Relaxed structures: Ti2WB2

Films of Ti2WB2 with (100) faces were cut to different thicknesses. Each has the bulk's composition, and bare surfaces. Indices refer to the conventional cell of the ordered crystal (P4/mbm). The in-plane lattice was held at the bulk's, and all atoms relaxed.

Ti2WB2 (P4/mbm), relaxed in r2SCAN+D3(BJ)-ATM:
{"group": "P4/mbm", "cell": {"a": 6.001, "c": 3.164}, "sites": [["B", "4h", 0.1072, 0.3928, 0.5], ["Ti", "4g", 0.1815, 0.6815, 0], ["W", "2b", 0, 0, 0.5]]}

The (100) surface of Ti2WB2 (P4/mbm), 6.0 Å film, relaxed in r2SCAN:
10
Lattice="6.0168 0 0 0 3.1747 0 0 0 18.16" pbc="T T F"
Ti 5.084 0 6.632
B 0.616 1.587 7.125
W 2.907 1.587 7.471
B 5.351 1.587 8.299
Ti 1.084 0 8.715
Ti 4.092 0 9.445
B 2.342 1.587 9.861
W 5.915 1.587 10.689
B 3.625 1.587 11.035
Ti 2.076 0 11.528

The (100) surface of Ti2WB2 (P4/mbm), 6.0 Å film, relaxed in PBEsol:
10
Lattice="5.9835 0 0 0 3.1477 0 0 0 18.16" pbc="T T F"
Ti 5.045 0 6.647
B 0.611 1.574 7.129
W 2.907 1.574 7.493
B 5.314 1.574 8.303
Ti 1.081 0 8.703
Ti 4.073 0 9.457
B 2.323 1.574 9.857
W 5.899 1.574 10.667
B 3.602 1.574 11.031
Ti 2.053 0 11.513

The (100) surface of Ti2WB2 (P4/mbm), 6.0 Å film, relaxed in r2SCAN+D3(BJ)-ATM:
10
Lattice="6.0014 0 0 0 3.164 0 0 0 18.16" pbc="T T F"
Ti 5.071 0 6.633
B 0.616 1.582 7.126
W 2.899 1.582 7.471
B 5.336 1.582 8.299
Ti 1.081 0 8.716
Ti 4.082 0 9.444
B 2.335 1.582 9.861
W 5.9 1.582 10.689
B 3.617 1.582 11.034
Ti 2.07 0 11.527

The (100) surface of Ti2WB2 (P4/mbm), 9.0 Å film, relaxed in r2SCAN:
15
Lattice="6.0168 0 0 0 3.1747 0 0 0 21.152" pbc="T T F"
Ti 5.05 0 6.613
B 0.591 1.587 7.124
W 2.932 1.587 7.486
B 5.296 1.587 8.265
Ti 1.104 0 8.697
Ti 4.072 0 9.501
B 2.38 1.587 9.922
W 0 1.587 10.576
B 3.636 1.587 11.23
Ti 1.945 0 11.651
Ti 4.913 0 12.455
B 0.721 1.587 12.887
W 3.085 1.587 13.667
B 5.426 1.587 14.028
Ti 0.967 0 14.539

The (100) surface of Ti2WB2 (P4/mbm), 9.0 Å film, relaxed in PBEsol:
15
Lattice="5.9835 0 0 0 3.1477 0 0 0 21.152" pbc="T T F"
Ti 5.013 0 6.633
B 0.584 1.574 7.139
W 2.92 1.574 7.513
B 5.261 1.574 8.281
Ti 1.093 0 8.7
Ti 4.049 0 9.511
B 2.364 1.574 9.92
W 0 1.574 10.576
B 3.619 1.574 11.232
Ti 1.935 0 11.641
Ti 4.89 0 12.452
B 0.723 1.574 12.871
W 3.063 1.574 13.639
B 5.4 1.574 14.013
Ti 0.971 0 14.519

The (100) surface of Ti2WB2 (P4/mbm), 9.0 Å film, relaxed in r2SCAN+D3(BJ)-ATM:
15
Lattice="6.0014 0 0 0 3.164 0 0 0 21.152" pbc="T T F"
Ti 5.038 0 6.617
B 0.591 1.582 7.129
W 2.924 1.582 7.488
B 5.283 1.582 8.269
Ti 1.101 0 8.703
Ti 4.062 0 9.505
B 2.374 1.582 9.923
W 0 1.582 10.576
B 3.627 1.582 11.229
Ti 1.94 0 11.647
Ti 4.9 0 12.449
B 0.719 1.582 12.883
W 3.077 1.582 13.664
B 5.41 1.582 14.023
Ti 0.964 0 14.535

The (100) surface of Ti2WB2 (P4/mbm), 12.0 Å film, relaxed in r2SCAN:
20
Lattice="6.0168 0 0 0 3.1747 0 0 0 24.144" pbc="T T F"
Ti 5.069 0 6.602
B 0.605 1.587 7.123
W 2.933 1.587 7.472
B 5.309 1.587 8.259
Ti 1.106 0 8.707
Ti 4.078 0 9.49
B 2.39 1.587 9.91
W 6.009 1.587 10.577
B 3.664 1.587 11.206
Ti 1.928 0 11.656
Ti 4.937 0 12.488
B 0.655 1.587 12.938
W 3.001 1.587 13.567
B 5.399 1.587 14.234
Ti 1.069 0 14.654
Ti 4.115 0 15.437
B 2.301 1.587 15.885
W 5.941 1.587 16.672
B 3.613 1.587 17.021
Ti 2.061 0 17.542

The (100) surface of Ti2WB2 (P4/mbm), 12.0 Å film, relaxed in PBEsol:
20
Lattice="5.9835 0 0 0 3.1477 0 0 0 24.144" pbc="T T F"
Ti 5.035 0 6.632
B 0.6 1.574 7.146
W 2.924 1.574 7.506
B 5.275 1.574 8.284
Ti 1.098 0 8.719
Ti 4.055 0 9.507
B 2.376 1.574 9.917
W 5.978 1.574 10.585
B 3.647 1.574 11.214
Ti 1.921 0 11.653
Ti 4.913 0 12.491
B 0.655 1.574 12.93
W 2.986 1.574 13.559
B 5.368 1.574 14.227
Ti 1.064 0 14.637
Ti 4.09 0 15.425
B 2.284 1.574 15.86
W 5.916 1.574 16.638
B 3.592 1.574 16.998
Ti 2.043 0 17.512

The (100) surface of Ti2WB2 (P4/mbm), 12.0 Å film, relaxed in r2SCAN+D3(BJ)-ATM:
20
Lattice="6.0014 0 0 0 3.164 0 0 0 24.144" pbc="T T F"
Ti 5.056 0 6.61
B 0.605 1.582 7.132
W 2.925 1.582 7.479
B 5.296 1.582 8.267
Ti 1.103 0 8.716
Ti 4.067 0 9.497
B 2.384 1.582 9.915
W 5.993 1.582 10.581
B 3.654 1.582 11.209
Ti 1.924 0 11.657
Ti 4.924 0 12.487
B 0.654 1.582 12.935
W 2.993 1.582 13.563
B 5.385 1.582 14.229
Ti 1.066 0 14.647
Ti 4.104 0 15.428
B 2.295 1.582 15.877
W 5.926 1.582 16.665
B 3.606 1.582 17.012
Ti 2.056 0 17.534
